Relaxed structures: Ta3Nb3CN5

In Ta3Nb3CN5, every Ta atom was replaced by V or Zr. Each began in the structure of Ta3Nb3CN5, and the atoms and the lattice relaxed within its symmetry.

Ta3Nb3CN5 (Cm), relaxed in PBE (SIESTA):
{"group": "Cm", "cell": {"a": 12.287, "b": 3.003, "c": 7.621, "beta": 111.98}, "sites": [["C", "2a", 0.4998, 0, 0.4999], ["N", "2a", 0.1673, 0.5, 0.3344], ["N", "2a", 0.1693, 0, 0.8352], ["N", "2a", 0.3316, 0.5, 0.1641], ["N", "2a", 0.3331, 0, 0.668], ["N", "2a", 0.4988, 0.5, 0.9981], ["Nb", "2a", 0.0289, 0.5, 0.8056], ["Nb", "2a", 0.193, 0, 0.139], ["Nb", "2a", 0.4717, 0, 0.1942], ["Ta", "2a", 0.1366, 0, 0.5289], ["Ta", "2a", 0.307, 0.5, 0.8627], ["Ta", "2a", 0.3629, 0.5, 0.4698]]}

V3Nb3CN5 (Cm), relaxed in PBE (SIESTA):
{"group": "Cm", "cell": {"a": 11.829, "b": 2.922, "c": 7.388, "beta": 111.65}, "sites": [["C", "2a", 0.4997, 0, 0.4993], ["N", "2a", 0.1699, 0.5, 0.3447], ["N", "2a", 0.1729, 0, 0.8308], ["N", "2a", 0.3297, 0, 0.6643], ["N", "2a", 0.3319, 0.5, 0.1652], ["N", "2a", 0.4961, 0.5, 0.9958], ["Nb", "2a", 0.0273, 0.5, 0.7991], ["Nb", "2a", 0.1955, 0, 0.1444], ["Nb", "2a", 0.4711, 0, 0.197], ["V", "2a", 0.1392, 0, 0.5327], ["V", "2a", 0.3038, 0.5, 0.851], ["V", "2a", 0.363, 0.5, 0.4757]]}

Zr3Nb3CN5 (Cm), relaxed in PBE (SIESTA):
{"group": "Cm", "cell": {"a": 12.324, "b": 3.119, "c": 7.684, "beta": 109.49}, "sites": [["C", "2a", 0.0003, 0.5, 0.5014], ["N", "2a", 0.0035, 0, 0.0036], ["N", "2a", 0.1608, 0.5, 0.3156], ["N", "2a", 0.1653, 0, 0.8368], ["N", "2a", 0.331, 0.5, 0.1653], ["N", "2a", 0.3388, 0, 0.6773], ["Nb", "2a", 0.0308, 0.5, 0.8064], ["Nb", "2a", 0.1906, 0, 0.132], ["Nb", "2a", 0.4713, 0, 0.2002], ["Zr", "2a", 0.1377, 0, 0.5247], ["Zr", "2a", 0.3095, 0.5, 0.866], ["Zr", "2a", 0.3604, 0.5, 0.4708]]}

Zr3Nb3CN5 (Cm), held on the lattice of Ta3Nb3CN5, relaxed in PBEsol (VASP):
{"group": "Cm", "cell": {"a": 12.131, "b": 2.974, "c": 7.531, "beta": 111.79}, "sites": [["C", "2a", 0.0006, 0.5, 0.5014], ["N", "2a", 0.0032, 0, 0.0038], ["N", "2a", 0.1616, 0.5, 0.3167], ["N", "2a", 0.1649, 0, 0.837], ["N", "2a", 0.3311, 0.5, 0.1653], ["N", "2a", 0.3385, 0, 0.6758], ["Nb", "2a", 0.0301, 0.5, 0.807], ["Nb", "2a", 0.1919, 0, 0.1329], ["Nb", "2a", 0.471, 0, 0.1991], ["Zr", "2a", 0.1391, 0, 0.5252], ["Zr", "2a", 0.308, 0.5, 0.865], ["Zr", "2a", 0.3601, 0.5, 0.4707]]}

Zr3Nb3CN5 (Cm), held on the lattice of Ta3Nb3CN5, relaxed in PBE (SIESTA):
{"group": "Cm", "cell": {"a": 12.287, "b": 3.003, "c": 7.621, "beta": 111.97}, "sites": [["C", "2a", 0.0005, 0.5, 0.5013], ["N", "2a", 0.003, 0, 0.0034], ["N", "2a", 0.1619, 0.5, 0.3177], ["N", "2a", 0.1653, 0, 0.8372], ["N", "2a", 0.3309, 0.5, 0.165], ["N", "2a", 0.3382, 0, 0.6753], ["Nb", "2a", 0.0302, 0.5, 0.8065], ["Nb", "2a", 0.1915, 0, 0.1326], ["Nb", "2a", 0.4711, 0, 0.1996], ["Zr", "2a", 0.1384, 0, 0.5254], ["Zr", "2a", 0.3085, 0.5, 0.8656], ["Zr", "2a", 0.3605, 0.5, 0.4705]]}
